Relaxed structures: Ag2SnTe3

In Ag2SnTe3, one Te atom in 18 (site 3 of 3) was replaced by S, As or Se. All runs used one cell of 36 atoms, in which the atoms and the lattice relaxed.

Ag2SnTe3 (Cc), relaxed in r2SCAN (our DFT code):
{"group": "Cc", "cell": {"a": 7.845, "b": 13.761, "c": 7.876, "beta": 108.47}, "sites": [["Ag", "4a", 0.465, 0.2443, 0.9748], ["Ag", "4a", 0.4941, 0.4131, 0.4913], ["Sn", "4a", 0.4587, 0.0855, 0.4643], ["Te", "4a", 0.0889, 0.0852, 0.3616], ["Te", "4a", 0.0929, 0.2522, 0.846], ["Te", "4a", 0.1057, 0.4178, 0.3484]]}

Ag2SnTe3 (Cc), relaxed in HSE06 (our DFT code):
{"group": "Cc", "cell": {"a": 7.859, "b": 13.811, "c": 7.862, "beta": 108.32}, "sites": [["Ag", "4a", 0.4682, 0.2445, 0.9774], ["Ag", "4a", 0.4927, 0.4119, 0.491], ["Sn", "4a", 0.4566, 0.0849, 0.4615], ["Te", "4a", 0.0909, 0.0846, 0.3633], ["Te", "4a", 0.0951, 0.2544, 0.8499], ["Te", "4a", 0.1017, 0.4193, 0.3433]]}

Ag2SnTe3 (Cc), relaxed in LDA (SIESTA):
{"group": "Cc", "cell": {"a": 7.694, "b": 13.435, "c": 7.735, "beta": 109.24}, "sites": [["Ag", "4a", 0.4631, 0.2423, 0.9731], ["Ag", "4a", 0.4933, 0.4168, 0.4913], ["Sn", "4a", 0.4611, 0.088, 0.4658], ["Te", "4a", 0.0809, 0.0875, 0.3583], ["Te", "4a", 0.0934, 0.2453, 0.8413], ["Te", "4a", 0.1134, 0.4153, 0.3568]]}

S substituting for Te (site 3 of 3) in Ag2SnTe3 (Cc), 1 in 18, relaxed in r2SCAN (our DFT code):
36
Lattice="1.4331 -6.8453 7.4373 1.4343 6.8485 7.44 -10.2351 0.0006 7.4464" pbc="T T T"
Te -0.243 1.115 2.746
Ag -1.2 -1.199 3.955
Te -5.088 1.128 6.282
Te -1.374 3.434 6.291
S -1.23 -1.143 6.488
Sn -6.557 -1.158 7.149
Ag -2.505 -3.256 7.159
Sn 1.106 -1.179 7.154
Ag -2.347 1.007 7.287
Ag 1.2 3.363 7.297
Ag 1.354 -5.702 7.419
Te -2.596 -3.427 9.96
Te -6.379 -1.123 10.022
Te 1.374 -1.132 10.005
Te -6.48 3.387 9.989
Te -2.659 1.138 10.054
Te 1.24 3.437 10.067
Te -2.453 5.728 10.062
Sn -3.918 -5.666 10.856
Sn -7.825 1.171 10.898
Sn -0.051 1.161 10.902
Ag -7.81 -3.335 10.958
Ag -0.029 -3.349 10.965
Ag -3.886 3.479 10.953
Ag -3.701 -1.186 11.131
Te -7.787 -3.42 13.734
Te -3.717 3.49 13.723
Te -7.658 1.122 13.764
Te 0.129 1.145 13.757
Te -7.771 5.675 13.843
Te -3.923 -1.159 13.878
Ag -5.166 -3.539 14.648
Sn -1.28 -1.183 14.641
Ag -4.942 1.259 14.785
Te -5.13 1.178 17.553
Ag -6.166 -1.193 18.52

S substituting for Te (site 3 of 3) in Ag2SnTe3 (Cc), 1 in 18, relaxed in PBEsol (our DFT code):
36
Lattice="1.3781 -6.7569 7.3244 1.3807 6.7553 7.3225 -10.182 -0.0029 7.3956" pbc="T T T"
Te -0.273 1.112 2.679
Ag -1.252 -1.147 3.872
Te -1.385 3.325 6.209
Te -5.058 1.139 6.256
S -1.305 -1.143 6.355
Sn 1.051 -1.175 7.035
Ag -2.518 -3.206 7.079
Sn -6.534 -1.158 7.081
Ag -2.391 0.944 7.184
Ag 1.151 3.315 7.185
Ag 1.285 -5.645 7.284
Te -2.611 -3.339 9.829
Te 1.315 -1.159 9.885
Te -6.36 -1.147 9.947
Te -2.711 1.126 9.903
Te -6.45 3.391 9.878
Te 1.194 3.438 9.907
Te -2.465 5.612 9.974
Sn -3.935 -5.587 10.725
Sn -0.092 1.153 10.748
Ag -0.086 -3.315 10.819
Sn -7.795 1.166 10.785
Ag -3.9 3.423 10.823
Ag -7.795 -3.296 10.856
Ag -3.748 -1.147 10.978
Te -3.74 3.388 13.545
Te -7.758 -3.423 13.579
Te -7.645 1.135 13.644
Te 0.066 1.17 13.597
Te -3.984 -1.154 13.682
Te -7.814 5.585 13.662
Sn -1.33 -1.181 14.442
Ag -5.178 -3.495 14.477
Ag -4.998 1.212 14.586
Te -5.21 1.163 17.306
Ag -6.242 -1.157 18.273

S substituting for Te (site 3 of 3) in Ag2SnTe3 (Cc), 1 in 18, relaxed in HSE06 (our DFT code):
36
Lattice="1.4517 -6.8718 7.4356 1.4464 6.876 7.4404 -10.2526 0.0066 7.4281" pbc="T T T"
Te -0.231 1.117 2.745
Ag -1.194 -1.215 3.936
Te -5.121 1.123 6.236
Te -1.357 3.474 6.324
S -1.201 -1.141 6.491
Sn -6.574 -1.151 7.112
Sn 1.119 -1.177 7.139
Ag -2.495 -3.272 7.189
Ag -2.369 1.024 7.274
Ag 1.241 3.379 7.312
Ag 1.355 -5.712 7.404
Te -2.573 -3.459 9.988
Te -6.406 -1.102 9.969
Te 1.371 -1.113 9.974
Te -6.475 3.377 10.01
Te -2.468 5.775 10.012
Te -2.642 1.139 10.054
Te 1.272 3.421 10.089
Sn -3.916 -5.69 10.824
Sn -7.843 1.173 10.86
Sn -0.045 1.163 10.878
Ag 0.011 -3.365 10.993
Ag -7.792 -3.348 10.967
Ag -3.859 3.493 10.97
Ag -3.719 -1.197 11.109
Te -7.776 -3.398 13.75
Te -7.674 1.108 13.709
Te 0.131 1.13 13.717
Te -3.709 3.531 13.746
Te -7.762 5.713 13.832
Te -3.894 -1.15 13.871
Sn -1.265 -1.181 14.609
Ag -5.135 -3.532 14.665
Ag -4.944 1.272 14.775
Te -5.105 1.179 17.553
Ag -6.176 -1.209 18.492

S substituting for Te (site 3 of 3) in Ag2SnTe3 (Cc), 1 in 18, relaxed in LDA (SIESTA):
36
Lattice="1.342 -6.679 7.2528 1.3559 6.6968 7.2665 -10.0892 -0.0029 7.3558" pbc="T T T"
Te -0.311 1.1 2.668
Ag -1.246 -1.133 3.901
Te -1.39 3.272 6.118
Te -4.979 1.126 6.235
S -1.314 -1.118 6.332
Ag -2.496 -3.17 6.961
Sn -6.47 -1.163 7.042
Sn 1.056 -1.178 6.989
Ag 1.104 3.258 7.105
Ag 1.267 -5.602 7.24
Ag -2.345 0.94 7.157
Te -2.631 -3.256 9.69
Te 1.307 -1.149 9.831
Te -2.737 1.15 9.831
Te -6.408 3.4 9.77
Te 1.139 3.461 9.793
Te -6.278 -1.125 9.902
Te -2.429 5.567 9.936
Sn -3.926 -5.498 10.641
Ag -0.144 -3.257 10.685
Ag -7.764 -3.21 10.745
Sn -7.733 1.178 10.719
Sn -0.111 1.166 10.661
Ag -3.902 3.435 10.732
Ag -3.694 -1.112 10.924
Te -7.713 -3.435 13.434
Te -3.717 3.326 13.418
Te 0.06 1.174 13.506
Te -4.007 -1.15 13.587
Te -7.561 1.138 13.572
Te -7.779 5.514 13.575
Ag -5.173 -3.49 14.332
Sn -1.35 -1.169 14.339
Ag -4.957 1.201 14.501
Te -5.232 1.191 17.181
Ag -6.198 -1.119 18.152

As substituting for Te (site 3 of 3) in Ag2SnTe3 (Cc), 1 in 18, relaxed in r2SCAN (our DFT code):
36
Lattice="1.4048 -6.8397 7.3962 1.4016 6.8502 7.4064 -10.324 0.0081 7.4675" pbc="T T T"
Te -0.216 1.123 2.701
Ag -1.219 -1.22 3.841
Te -5.183 1.133 6.317
Te -1.407 3.408 6.311
As -1.543 -1.116 6.359
Sn 0.916 -1.189 7.032
Ag -2.607 -3.282 7.169
Sn -6.655 -1.162 7.162
Ag 1.214 3.336 7.21
Ag 1.33 -5.652 7.33
Ag -2.426 1.047 7.339
Te -2.59 -3.412 9.944
Te 1.341 -1.122 9.919
Te -6.478 -1.134 10.027
Te -6.525 3.404 10.035
Te 1.257 3.421 9.981
Te -2.501 5.754 10.019
Te -2.716 1.187 10.085
Sn -3.969 -5.636 10.847
Sn -0.07 1.161 10.838
Sn -7.893 1.181 10.918
Ag -7.879 -3.361 11.029
Ag 0 -3.343 10.95
Ag -3.787 -1.184 11.037
Ag -3.917 3.543 10.98
Te 0.067 1.187 13.698
Te -3.871 3.453 13.741
Te -7.835 -3.357 13.784
Te -3.979 -1.162 13.791
Te -7.758 1.081 13.757
Te -7.905 5.696 13.825
Sn -1.332 -1.162 14.551
Ag -5.21 -3.499 14.669
Ag -5.076 1.187 14.761
Te -5.219 1.181 17.518
Ag -6.327 -1.178 18.461

As substituting for Te (site 3 of 3) in Ag2SnTe3 (Cc), 1 in 18, relaxed in PBEsol (our DFT code):
36
Lattice="1.3408 -6.7333 7.3326 1.3386 6.7318 7.3316 -10.2611 0.0011 7.4743" pbc="T T T"
Te -0.25 1.125 2.643
Ag -1.252 -1.148 3.801
Te -1.419 3.278 6.225
As -1.615 -1.126 6.286
Te -5.16 1.135 6.349
Sn 0.856 -1.19 6.975
Ag -2.648 -3.269 7.132
Ag 1.139 3.265 7.149
Sn -6.616 -1.171 7.175
Ag 1.267 -5.592 7.254
Ag -2.504 1.006 7.288
Te -2.621 -3.309 9.862
Te 1.293 -1.131 9.854
Te 1.191 3.427 9.873
Te -6.454 -1.152 10.038
Te -2.774 1.17 9.993
Te -6.502 3.397 9.978
Te -2.511 5.629 9.992
Sn -3.977 -5.534 10.812
Ag -0.074 -3.281 10.845
Sn -0.12 1.157 10.76
Sn -7.867 1.17 10.9
Ag -3.941 3.482 10.904
Ag -7.867 -3.313 10.983
Ag -3.828 -1.143 10.97
Te 0.002 1.184 13.622
Te -3.912 3.324 13.623
Te -7.827 -3.364 13.699
Te -4.044 -1.169 13.681
Te -7.749 1.068 13.743
Te -7.936 5.568 13.744
Sn -1.388 -1.178 14.457
Ag -5.254 -3.448 14.597
Ag -5.116 1.123 14.68
Te -5.299 1.154 17.389
Ag -6.38 -1.148 18.366

As substituting for Te (site 3 of 3) in Ag2SnTe3 (Cc), 1 in 18, relaxed in HSE06 (our DFT code):
36
Lattice="1.4555 -6.8665 7.3988 1.4502 6.8818 7.4138 -10.3103 0.0124 7.4006" pbc="T T T"
Te -0.187 1.135 2.713
Ag -1.228 -1.212 3.791
Te -5.175 1.13 6.254
Te -1.362 3.469 6.319
As -1.477 -1.12 6.352
Sn 0.977 -1.191 7.044
Sn -6.627 -1.153 7.11
Ag -2.543 -3.305 7.157
Ag 1.266 3.36 7.24
Ag 1.388 -5.671 7.321
Ag -2.361 1.07 7.29
Te -2.552 -3.449 9.941
Te 1.391 -1.113 9.914
Te -6.452 -1.111 9.962
Te -6.493 3.397 10.007
Te 1.317 3.412 10.024
Te -2.489 5.787 9.98
Te -2.641 1.186 10.05
Sn -3.93 -5.668 10.806
Sn -0.015 1.155 10.827
Ag 0.046 -3.36 10.948
Sn -7.861 1.185 10.864
Ag -7.834 -3.376 10.976
Ag -3.734 -1.181 11.004
Ag -3.879 3.527 10.964
Te -7.769 -3.345 13.742
Te -7.708 1.081 13.69
Te 0.141 1.166 13.673
Te -3.782 3.508 13.732
Te -3.887 -1.148 13.771
Te -7.817 5.727 13.791
Sn -1.258 -1.154 14.533
Ag -5.135 -3.496 14.634
Ag -5.002 1.219 14.71
Te -5.115 1.188 17.484
Ag -6.233 -1.181 18.41

As substituting for Te (site 3 of 3) in Ag2SnTe3 (Cc), 1 in 18, relaxed in LDA (SIESTA):
36
Lattice="1.307 -6.6622 7.2722 1.3055 6.6694 7.2792 -10.1768 0.0049 7.4481" pbc="T T T"
Te -0.273 1.133 2.617
Ag -1.22 -1.118 3.793
As -1.662 -1.134 6.24
Te -1.43 3.199 6.161
Te -5.118 1.128 6.345
Sn 0.81 -1.201 6.921
Ag -2.661 -3.276 7.068
Sn -6.573 -1.183 7.143
Ag 1.094 3.207 7.083
Ag 1.245 -5.565 7.206
Ag -2.504 0.974 7.266
Te -2.61 -3.216 9.769
Te 1.279 -1.113 9.785
Te 1.16 3.441 9.769
Te -2.799 1.202 9.931
Te -6.448 3.414 9.912
Te -6.395 -1.134 10
Te -2.476 5.599 9.951
Sn -0.139 1.174 10.681
Sn -3.95 -5.436 10.752
Ag -0.098 -3.218 10.755
Ag -3.92 3.505 10.839
Ag -7.82 -3.244 10.921
Ag -3.801 -1.095 10.907
Sn -7.804 1.188 10.851
Te -0.017 1.174 13.537
Te -3.923 3.244 13.52
Te -7.791 -3.366 13.603
Te -4.068 -1.176 13.581
Te -7.701 1.052 13.689
Te -7.925 5.493 13.654
Sn -1.411 -1.183 14.362
Ag -5.255 -3.427 14.507
Ag -5.104 1.08 14.606
Te -5.308 1.183 17.277
Ag -6.345 -1.098 18.255

Se substituting for Te (site 3 of 3) in Ag2SnTe3 (Cc), 1 in 18, relaxed in r2SCAN (our DFT code):
36
Lattice="1.4354 -6.8613 7.4491 1.4347 6.8614 7.4492 -10.2736 0.0006 7.4624" pbc="T T T"
Te -0.226 1.143 2.73
Ag -1.239 -1.195 3.824
Te -5.134 1.13 6.307
Te -1.366 3.453 6.302
Se -1.327 -1.161 6.467
Ag -2.589 -3.397 7.219
Sn -6.589 -1.165 7.176
Sn 1.127 -1.18 7.164
Ag -2.421 1.099 7.336
Ag 1.217 3.362 7.292
Ag 1.39 -5.695 7.417
Te -2.602 -3.444 10.006
Te -6.406 -1.127 10.047
Te 1.385 -1.13 10.022
Te -6.506 3.397 10.018
Te -2.67 1.148 10.102
Te 1.27 3.425 10.062
Te -2.484 5.735 10.07
Sn -3.935 -5.682 10.892
Sn -7.849 1.174 10.92
Sn -0.045 1.165 10.913
Ag -7.826 -3.349 10.987
Ag -0.02 -3.348 10.984
Ag -3.91 3.49 10.976
Ag -3.725 -1.19 11.14
Te -3.775 3.482 13.748
Te -7.786 -3.413 13.761
Te -7.674 1.122 13.786
Te 0.153 1.132 13.773
Te -3.923 -1.164 13.894
Te -7.801 5.689 13.872
Ag -5.173 -3.532 14.691
Sn -1.278 -1.181 14.654
Ag -4.968 1.235 14.818
Te -5.145 1.174 17.587
Ag -6.195 -1.194 18.559

Se substituting for Te (site 3 of 3) in Ag2SnTe3 (Cc), 1 in 18, relaxed in PBEsol (our DFT code):
36
Lattice="1.3862 -6.7707 7.3385 1.3865 6.7697 7.3375 -10.2147 -0.0008 7.4069" pbc="T T T"
Te -0.257 1.139 2.668
Ag -1.271 -1.149 3.755
Te -1.37 3.351 6.218
Se -1.388 -1.158 6.349
Te -5.1 1.144 6.278
Ag -2.601 -3.347 7.138
Sn -6.558 -1.163 7.106
Sn 1.085 -1.173 7.055
Ag -2.455 1.047 7.236
Ag 1.172 3.318 7.185
Ag 1.325 -5.639 7.288
Te -2.608 -3.352 9.875
Te 1.339 -1.152 9.909
Te -6.472 3.402 9.903
Te 1.23 3.427 9.907
Te -6.379 -1.148 9.97
Te -2.717 1.14 9.955
Te -2.489 5.623 9.979
Sn -3.944 -5.599 10.759
Ag -0.068 -3.309 10.839
Sn -7.814 1.17 10.806
Sn -0.082 1.16 10.763
Ag -3.919 3.441 10.845
Ag -7.805 -3.307 10.88
Ag -3.764 -1.149 10.989
Te -7.753 -3.413 13.603
Te 0.101 1.155 13.617
Te -3.79 3.384 13.569
Te -3.977 -1.157 13.7
Te -7.651 1.139 13.665
Te -7.829 5.604 13.692
Ag -5.182 -3.486 14.517
Sn -1.321 -1.176 14.458
Ag -5.012 1.191 14.623
Te -5.212 1.165 17.345
Ag -6.252 -1.155 18.314

Se substituting for Te (site 3 of 3) in Ag2SnTe3 (Cc), 1 in 18, relaxed in HSE06 (our DFT code):
36
Lattice="1.4524 -6.8873 7.4461 1.4483 6.8897 7.449 -10.2852 0.0047 7.4419" pbc="T T T"
Te -0.213 1.142 2.733
Ag -1.243 -1.215 3.809
Te -5.16 1.122 6.258
Te -1.349 3.496 6.331
Se -1.299 -1.153 6.471
Sn -6.602 -1.159 7.137
Sn 1.142 -1.177 7.146
Ag -2.567 -3.404 7.237
Ag -2.437 1.12 7.323
Ag 1.256 3.379 7.309
Ag 1.388 -5.703 7.404
Te -2.579 -3.48 10.028
Te -6.426 -1.107 9.991
Te 1.384 -1.113 9.987
Te -6.495 3.384 10.036
Te -2.496 5.781 10.021
Te -2.65 1.147 10.102
Te 1.3 3.409 10.086
Sn -3.933 -5.707 10.856
Sn -7.861 1.174 10.879
Sn -0.038 1.166 10.886
Ag -7.804 -3.362 10.993
Ag 0.02 -3.365 11.006
Ag -3.879 3.503 10.992
Ag -3.734 -1.205 11.12
Te -7.685 1.108 13.727
Te 0.154 1.119 13.729
Te -7.771 -3.393 13.773
Te -3.758 3.526 13.768
Te -3.894 -1.155 13.888
Te -7.787 5.726 13.861
Sn -1.262 -1.177 14.621
Ag -5.138 -3.529 14.702
Ag -4.968 1.253 14.804
Te -5.118 1.175 17.584
Ag -6.197 -1.211 18.531

Se substituting for Te (site 3 of 3) in Ag2SnTe3 (Cc), 1 in 18, relaxed in LDA (SIESTA):
36
Lattice="1.3524 -6.6986 7.2708 1.3591 6.7081 7.2782 -10.1267 -0.001 7.3685" pbc="T T T"
Te -0.287 1.142 2.648
Ag -1.254 -1.117 3.762
Te -1.377 3.283 6.137
Se -1.414 -1.161 6.316
Te -5.029 1.128 6.26
Sn 1.077 -1.181 7.006
Ag -2.601 -3.34 7.056
Sn -6.5 -1.173 7.067
Ag 1.129 3.261 7.103
Ag 1.31 -5.598 7.239
Ag -2.423 1.025 7.207
Te -2.615 -3.268 9.762
Te -6.428 3.411 9.797
Te 1.179 3.447 9.79
Te -6.309 -1.133 9.926
Te 1.331 -1.138 9.853
Te -2.742 1.161 9.885
Te -2.455 5.579 9.934
Sn -3.93 -5.514 10.682
Ag -0.11 -3.247 10.722
Sn -7.751 1.182 10.74
Sn -0.101 1.174 10.68
Ag -3.917 3.453 10.749
Ag -7.776 -3.234 10.777
Ag -3.731 -1.112 10.93
Te -3.781 3.312 13.438
Te -7.707 -3.422 13.466
Te 0.095 1.149 13.528
Te -3.998 -1.161 13.602
Te -7.578 1.136 13.594
Te -7.802 5.531 13.598
Ag -5.175 -3.484 14.378
Sn -1.338 -1.177 14.353
Ag -4.982 1.168 14.534
Te -5.23 1.186 17.216
Ag -6.208 -1.12 18.191
